Relaxed structures: MnFeZrSi2

In MnFeZrSi2, one Zr atom in 5 was replaced by Ti or Mo. All runs used one cell of 25 atoms, in which the atoms and the lattice relaxed.

MnFeZrSi2 (I-4m2), spin-polarized, relaxed in r2SCAN:
{"group": "I-4m2", "cell": {"a": 3.7, "c": 10.529}, "sites": [["Fe", "2c", 0, 0.5, 0.25], ["Mn", "2d", 0, 0.5, 0.75], ["Si", "4e", 0, 0, 0.3901], ["Zr", "2a", 0, 0, 0]]}

MnFeZrSi2 (I-4m2), spin-polarized, relaxed in PBEsol:
{"group": "I-4m2", "cell": {"a": 3.705, "c": 10.022}, "sites": [["Fe", "2c", 0, 0.5, 0.25], ["Mn", "2d", 0, 0.5, 0.75], ["Si", "4e", 0, 0, 0.3834], ["Zr", "2a", 0, 0, 0]]}

Ti substituting for Zr in MnFeZrSi2 (I-4m2), 1 in 5, spin-polarized, relaxed in r2SCAN:
{"group": "I-4", "cell": {"a": 8.212, "c": 10.549}, "sites": [["Fe", "2d", 0, 0.5, 0.75], ["Fe", "8g", 0.1007, 0.2005, 0.2516], ["Mn", "2c", 0, 0.5, 0.25], ["Mn", "8g", 0.1004, 0.2006, 0.7486], ["Si", "4e", 0, 0, 0.3907], ["Si", "8g", 0.0978, 0.7047, 0.1092], ["Si", "8g", 0.0986, 0.7049, 0.891], ["Ti", "2a", 0, 0, 0], ["Zr", "8g", 0.0984, 0.6994, 0.5001]]}

Ti substituting for Zr in MnFeZrSi2 (I-4m2), 1 in 5, spin-polarized, relaxed in PBEsol:
{"group": "I-4", "cell": {"a": 8.239, "c": 10.036}, "sites": [["Fe", "2d", 0, 0.5, 0.75], ["Fe", "8g", 0.1002, 0.2002, 0.2511], ["Mn", "2c", 0, 0.5, 0.25], ["Mn", "8g", 0.1002, 0.2005, 0.749], ["Si", "4e", 0, 0, 0.3841], ["Si", "8g", 0.0986, 0.7032, 0.1159], ["Si", "8g", 0.099, 0.7034, 0.8844], ["Ti", "2a", 0, 0, 0], ["Zr", "8g", 0.0987, 0.6993, 0.5]]}

Mo substituting for Zr in MnFeZrSi2 (I-4m2), 1 in 5, spin-polarized, relaxed in r2SCAN:
{"group": "I-4", "cell": {"a": 8.183, "c": 10.611}, "sites": [["Fe", "2d", 0, 0.5, 0.75], ["Fe", "8g", 0.1012, 0.2011, 0.2531], ["Mn", "2c", 0, 0.5, 0.25], ["Mn", "8g", 0.1011, 0.2011, 0.7466], ["Mo", "2a", 0, 0, 0], ["Si", "4e", 0, 0, 0.3917], ["Si", "8g", 0.0963, 0.7079, 0.1088], ["Si", "8g", 0.0976, 0.7083, 0.8911], ["Zr", "8g", 0.0967, 0.6985, 0.5003]]}

Mo substituting for Zr in MnFeZrSi2 (I-4m2), 1 in 5, spin-polarized, relaxed in PBEsol:
{"group": "I-4", "cell": {"a": 8.191, "c": 10.084}, "sites": [["Fe", "2d", 0, 0.5, 0.75], ["Fe", "8g", 0.0994, 0.1996, 0.2522], ["Mn", "2c", 0, 0.5, 0.25], ["Mn", "8g", 0.1, 0.2003, 0.7478], ["Mo", "2a", 0, 0, 0], ["Si", "4e", 0, 0, 0.3854], ["Si", "8g", 0.0984, 0.705, 0.1154], ["Si", "8g", 0.0985, 0.7056, 0.8848], ["Zr", "8g", 0.0969, 0.6981, 0.5002]]}
